Relaxed structures: V2O5

A uniaxial stress strained V2O5 along [100]. Positive strain is tensile. The atoms and the rest of the lattice relaxed, so that the only stress is the imposed one.

V2O5 (P-1), -2% uniaxial strain along [100], relaxed in rVV10 (doubtful):
{"group": "P-1", "cell": {"a": 4.197, "b": 6.643, "c": 6.743, "alpha": 75.4, "beta": 89.89, "gamma": 89.05}, "sites": [["O", "2i", 0.0005, 0.3118, 0.9458], ["O", "2i", 0.0006, 0.6159, 0.6125], ["O", "2i", 0.0052, 0.9606, 0.2985], ["O", "2i", 0.4835, 0.6884, 0.3192], ["O", "2i", 0.4876, 0.7698, 0.79], ["V", "2i", 0.1017, 0.691, 0.3168], ["V", "2i", 0.104, 0.7738, 0.7924]]}

V2O5 (P-1), -2% uniaxial strain along [100], relaxed in HSE06+D3(BJ):
{"group": "P-1", "cell": {"a": 4.243, "b": 6.491, "c": 6.618, "alpha": 75.25, "beta": 89.75, "gamma": 89.14}, "sites": [["O", "2i", 0.0006, 0.6908, 0.0528], ["O", "2i", 0.0028, 0.9587, 0.2996], ["O", "2i", 0.0035, 0.6156, 0.6131], ["O", "2i", 0.4697, 0.6875, 0.3166], ["O", "2i", 0.4765, 0.7729, 0.7897], ["V", "2i", 0.1035, 0.6886, 0.3159], ["V", "2i", 0.108, 0.776, 0.7917]]}

V2O5 (P-1), -1% uniaxial strain along [100], relaxed in rVV10 (doubtful):
{"group": "P-1", "cell": {"a": 4.239, "b": 6.632, "c": 6.733, "alpha": 75.42, "beta": 89.86, "gamma": 89.03}, "sites": [["O", "2i", 0.0002, 0.6883, 0.0539], ["O", "2i", 0.0014, 0.616, 0.6128], ["O", "2i", 0.0054, 0.9604, 0.2986], ["O", "2i", 0.4808, 0.6883, 0.3188], ["O", "2i", 0.4856, 0.7707, 0.7899], ["V", "2i", 0.1032, 0.6907, 0.3167], ["V", "2i", 0.1061, 0.7741, 0.7923]]}

V2O5 (P-1), -1% uniaxial strain along [100], relaxed in HSE06+D3(BJ):
{"group": "P-1", "cell": {"a": 4.286, "b": 6.483, "c": 6.61, "alpha": 75.28, "beta": 89.7, "gamma": 89.13}, "sites": [["O", "2i", 0.0014, 0.691, 0.0524], ["O", "2i", 0.0031, 0.9583, 0.2997], ["O", "2i", 0.0045, 0.6156, 0.6134], ["O", "2i", 0.4668, 0.6872, 0.3162], ["O", "2i", 0.4743, 0.7743, 0.7894], ["V", "2i", 0.1045, 0.6883, 0.3158], ["V", "2i", 0.1097, 0.7766, 0.7915]]}

V2O5 (P-1), +1% uniaxial strain along [100], relaxed in rVV10 (doubtful):
{"group": "P-1", "cell": {"a": 4.325, "b": 6.61, "c": 6.716, "alpha": 75.47, "beta": 89.79, "gamma": 89.0}, "sites": [["O", "2i", 0.0016, 0.6889, 0.0532], ["O", "2i", 0.0031, 0.616, 0.6133], ["O", "2i", 0.0059, 0.9599, 0.2989], ["O", "2i", 0.4754, 0.6879, 0.3181], ["O", "2i", 0.4816, 0.7729, 0.7896], ["V", "2i", 0.1056, 0.6901, 0.3167], ["V", "2i", 0.11, 0.775, 0.7921]]}

V2O5 (P-1), +1% uniaxial strain along [100], relaxed in HSE06+D3(BJ):
{"group": "P-1", "cell": {"a": 4.372, "b": 6.466, "c": 6.597, "alpha": 75.34, "beta": 89.61, "gamma": 89.12}, "sites": [["O", "2i", 0.0028, 0.6919, 0.0516], ["O", "2i", 0.0035, 0.9578, 0.3004], ["O", "2i", 0.0065, 0.6154, 0.6141], ["O", "2i", 0.4609, 0.6868, 0.3154], ["O", "2i", 0.4699, 0.7767, 0.7889], ["V", "2i", 0.1059, 0.6878, 0.3157], ["V", "2i", 0.1126, 0.7776, 0.7912]]}

V2O5 (P-1), +2% uniaxial strain along [100], relaxed in rVV10 (doubtful):
{"group": "P-1", "cell": {"a": 4.368, "b": 6.6, "c": 6.708, "alpha": 75.5, "beta": 89.75, "gamma": 88.98}, "sites": [["O", "2i", 0.0025, 0.6891, 0.0529], ["O", "2i", 0.0041, 0.616, 0.6136], ["O", "2i", 0.0062, 0.9596, 0.299], ["O", "2i", 0.4726, 0.6876, 0.3177], ["O", "2i", 0.4795, 0.774, 0.7893], ["V", "2i", 0.1066, 0.6898, 0.3166], ["V", "2i", 0.1117, 0.7755, 0.7919]]}

V2O5 (P-1), +2% uniaxial strain along [100], relaxed in HSE06+D3(BJ):
{"group": "P-1", "cell": {"a": 4.416, "b": 6.458, "c": 6.591, "alpha": 75.37, "beta": 89.56, "gamma": 89.11}, "sites": [["O", "2i", 0.0038, 0.6921, 0.0512], ["O", "2i", 0.004, 0.9574, 0.3004], ["O", "2i", 0.0076, 0.6153, 0.6144], ["O", "2i", 0.458, 0.6865, 0.315], ["O", "2i", 0.4676, 0.7781, 0.7884], ["V", "2i", 0.1066, 0.6875, 0.3156], ["V", "2i", 0.1139, 0.7782, 0.7909]]}

V2O5 (P-1), +2% uniaxial strain along [100], other dimensions held, relaxed in rVV10 (doubtful):
{"group": "P-1", "cell": {"a": 4.368, "b": 6.621, "c": 6.724, "alpha": 75.45, "beta": 89.82, "gamma": 88.99}, "sites": [["O", "2i", 0.0023, 0.6896, 0.0526], ["O", "2i", 0.0036, 0.616, 0.6136], ["O", "2i", 0.0065, 0.9594, 0.2987], ["O", "2i", 0.4714, 0.6873, 0.3179], ["O", "2i", 0.4779, 0.7741, 0.7891], ["V", "2i", 0.1054, 0.6898, 0.3165], ["V", "2i", 0.1101, 0.7757, 0.7917]]}

V2O5 (P-1), +2% uniaxial strain along [100], other dimensions held, relaxed in HSE06+D3(BJ):
{"group": "P-1", "cell": {"a": 4.416, "b": 6.474, "c": 6.602, "alpha": 75.32, "beta": 89.65, "gamma": 89.1}, "sites": [["O", "2i", 0.0037, 0.6924, 0.051], ["O", "2i", 0.0046, 0.9572, 0.3001], ["O", "2i", 0.0072, 0.6154, 0.6143], ["O", "2i", 0.4572, 0.686, 0.3153], ["O", "2i", 0.4662, 0.7783, 0.7882], ["V", "2i", 0.1059, 0.6874, 0.3154], ["V", "2i", 0.1126, 0.7784, 0.7907]]}
